Relaxed structures: Nb2CN

Biaxial strain was applied to Nb2CN in the (001) plane. Positive strain is tensile. The atoms and the rest of the lattice relaxed, so that the only stress is the imposed one.

Nb2CN (P4/mmm), unstable to distortion according to a learned potential, relaxed in SCAN (VASP):
{"group": "P4/mmm", "cell": {"a": 3.162, "c": 4.469}, "sites": [["C", "1a", 0, 0, 0], ["N", "1d", 0.5, 0.5, 0.5], ["Nb", "1b", 0, 0, 0.5], ["Nb", "1c", 0.5, 0.5, 0]]}

Nb2CN (P4/mmm), -1% biaxial strain in the (001) plane, relaxed in r2SCAN (our DFT code):
{"group": "P4/mmm", "cell": {"a": 3.113, "c": 4.467}, "sites": [["C", "1a", 0, 0, 0], ["N", "1d", 0.5, 0.5, 0.5], ["Nb", "1b", 0, 0, 0.5], ["Nb", "1c", 0.5, 0.5, 0]]}

Nb2CN (P4/mmm), -1% biaxial strain in the (001) plane, relaxed in PBEsol (GPAW):
{"group": "P4/mmm", "cell": {"a": 3.086, "c": 4.427}, "sites": [["C", "1a", 0, 0, 0], ["N", "1d", 0.5, 0.5, 0.5], ["Nb", "1b", 0, 0, 0.5], ["Nb", "1c", 0.5, 0.5, 0]]}

Nb2CN (P4/mmm), -0.5% biaxial strain in the (001) plane, relaxed in r2SCAN (our DFT code):
{"group": "P4/mmm", "cell": {"a": 3.129, "c": 4.456}, "sites": [["C", "1a", 0, 0, 0], ["N", "1d", 0.5, 0.5, 0.5], ["Nb", "1b", 0, 0, 0.5], ["Nb", "1c", 0.5, 0.5, 0]]}

Nb2CN (P4/mmm), -0.5% biaxial strain in the (001) plane, relaxed in PBEsol (GPAW):
{"group": "P4/mmm", "cell": {"a": 3.102, "c": 4.416}, "sites": [["C", "1a", 0, 0, 0], ["N", "1d", 0.5, 0.5, 0.5], ["Nb", "1b", 0, 0, 0.5], ["Nb", "1c", 0.5, 0.5, 0]]}

Nb2CN (P4/mmm), +0.5% biaxial strain in the (001) plane, relaxed in r2SCAN (our DFT code):
{"group": "P4/mmm", "cell": {"a": 3.16, "c": 4.433}, "sites": [["C", "1a", 0, 0, 0], ["N", "1d", 0.5, 0.5, 0.5], ["Nb", "1b", 0, 0, 0.5], ["Nb", "1c", 0.5, 0.5, 0]]}

Nb2CN (P4/mmm), +0.5% biaxial strain in the (001) plane, relaxed in PBEsol (GPAW):
{"group": "P4/mmm", "cell": {"a": 3.133, "c": 4.396}, "sites": [["C", "1a", 0, 0, 0], ["N", "1d", 0.5, 0.5, 0.5], ["Nb", "1b", 0, 0, 0.5], ["Nb", "1c", 0.5, 0.5, 0]]}

Nb2CN (P4/mmm), +1% biaxial strain in the (001) plane, relaxed in r2SCAN (our DFT code):
{"group": "P4/mmm", "cell": {"a": 3.176, "c": 4.422}, "sites": [["C", "1a", 0, 0, 0], ["N", "1d", 0.5, 0.5, 0.5], ["Nb", "1b", 0, 0, 0.5], ["Nb", "1c", 0.5, 0.5, 0]]}

Nb2CN (P4/mmm), +1% biaxial strain in the (001) plane, relaxed in PBEsol (GPAW):
{"group": "P4/mmm", "cell": {"a": 3.148, "c": 4.387}, "sites": [["C", "1a", 0, 0, 0], ["N", "1d", 0.5, 0.5, 0.5], ["Nb", "1b", 0, 0, 0.5], ["Nb", "1c", 0.5, 0.5, 0]]}

Nb2CN (P4/mmm), +1% biaxial strain in the (001) plane, relaxed in SCAN (VASP):
{"group": "P4/mmm", "cell": {"a": 3.193, "c": 4.445}, "sites": [["C", "1a", 0, 0, 0], ["N", "1d", 0.5, 0.5, 0.5], ["Nb", "1b", 0, 0, 0.5], ["Nb", "1c", 0.5, 0.5, 0]]}

Nb2CN (P4/mmm), +1% biaxial strain in the (001) plane, other dimensions held, relaxed in r2SCAN (our DFT code):
{"group": "P4/mmm", "cell": {"a": 3.176, "c": 4.444}, "sites": [["C", "1a", 0, 0, 0], ["N", "1d", 0.5, 0.5, 0.5], ["Nb", "1b", 0, 0, 0.5], ["Nb", "1c", 0.5, 0.5, 0]]}

Nb2CN (P4/mmm), +1% biaxial strain in the (001) plane, other dimensions held, relaxed in PBEsol (GPAW):
{"group": "P4/mmm", "cell": {"a": 3.148, "c": 4.406}, "sites": [["C", "1a", 0, 0, 0], ["N", "1d", 0.5, 0.5, 0.5], ["Nb", "1b", 0, 0, 0.5], ["Nb", "1c", 0.5, 0.5, 0]]}
